Monoclinic Ta2SnS6 from first principles

Ta2SnS6 was built from Ta2PdS6 (C2/m) by replacing Pd by Sn.

Method
The geometry is from PBE+D3(BJ) (VASP, 450 eV cutoff) under symmetry constraints.

Computing times, on virtual CPUs of a shared server
Method | k-points | One run
PBE+D3(BJ) (VASP) | 9×9×9 | 2.9 min on 8 CPUs
One run is the wall time to compute the 9-atom cell from scratch, at fixed geometry with those k-points, plus any analysis of its bands, orbitals and charges, which differs between methods.

The density of states is a broadened average over interpolated bands, and can be 20% or more from the value at the Fermi level itself. The formation energy's elemental references include the S8 molecule.

Structure
The crystal is monoclinic, C2/m (No. 12), with a = 11.418 Å, b = 3.218 Å, c = 10.197 Å, β = 107.8°. Its sites are S 4i (0.3459, 0, 0.4574), 4i (0.0289, 0, 0.2745), 4i (0.2455, 0, 0.1439); Sn 2a (0, 0, 0); Ta 4i (0.2981, 0, 0.6927).

Properties
Property | PBE+D3(BJ)
Formation energy (eV/atom) | −0.875
Volume per atom (Å³) | 19.82
Density of states at E_F (states/eV per atom) | 0.22

It has no band gap in PBE+D3(BJ), and the states at the Fermi level are mainly S p and Ta d.